Relaxed structures: BaSbO2Cl

In BaSbO2Cl, a fraction x of the Sb atoms was replaced by Bi. Every composition used one cell of 10 atoms with 2 of these sites, and the atoms and the lattice relaxed.

BaSbO2Cl (Cmcm), relaxed in PBEsol (VASP):
{"group": "Cmcm", "cell": {"a": 5.82, "b": 12.624, "c": 5.524}, "sites": [["Ba", "4c", 0, 0.3717, 0.25], ["Cl", "4c", 0, 0.252, 0.75], ["O", "8e", 0.2197, 0, 0], ["Sb", "4c", 0, 0.0717, 0.25]]}

BaSbO2Cl (Cmcm), relaxed in WC (Quantum ESPRESSO):
{"group": "Cmcm", "cell": {"a": 5.84, "b": 12.661, "c": 5.547}, "sites": [["Ba", "4c", 0, 0.3711, 0.25], ["Cl", "4c", 0, 0.2517, 0.75], ["O", "8e", 0.22, 0, 0], ["Sb", "4c", 0, 0.0714, 0.25]]}

Ba2BiSbO4Cl2 (Amm2), relaxed in PBEsol (VASP):
{"group": "Amm2", "cell": {"a": 5.608, "b": 5.83, "c": 12.734}, "sites": [["Ba", "2a", 0, 0, 0.3737], ["Ba", "2b", 0.5, 0, 0.6201], ["Bi", "2b", 0.5, 0, 0.9204], ["Cl", "2a", 0, 0, 0.7524], ["Cl", "2b", 0.5, 0, 0.2596], ["O", "8f", 0.2433, 0.2243, 0.0008], ["Sb", "2a", 0, 0, 0.0705]]}

Ba2BiSbO4Cl2 (Amm2), relaxed in WC (Quantum ESPRESSO):
{"group": "Amm2", "cell": {"a": 5.623, "b": 5.851, "c": 12.765}, "sites": [["Ba", "2a", 0, 0, 0.373], ["Ba", "2b", 0.5, 0, 0.6212], ["Bi", "2b", 0.5, 0, 0.9209], ["Cl", "2a", 0, 0, 0.7526], ["Cl", "2b", 0.5, 0, 0.2589], ["O", "8f", 0.2438, 0.2241, 0.0008], ["Sb", "2a", 0, 0, 0.0703]]}

BaBiO2Cl (Cmcm), relaxed in PBEsol (VASP):
{"group": "Cmcm", "cell": {"a": 5.854, "b": 12.819, "c": 5.688}, "sites": [["Ba", "4c", 0, 0.381, 0.25], ["Bi", "4c", 0, 0.078, 0.25], ["Cl", "4c", 0, 0.2538, 0.75], ["O", "8e", 0.2293, 0, 0]]}

BaBiO2Cl (Cmcm), relaxed in WC (SIESTA):
{"group": "Cmcm", "cell": {"a": 5.878, "b": 12.785, "c": 5.756}, "sites": [["Ba", "4c", 0, 0.3803, 0.25], ["Bi", "4c", 0, 0.079, 0.25], ["Cl", "4c", 0, 0.2536, 0.75], ["O", "8e", 0.2332, 0, 0]]}
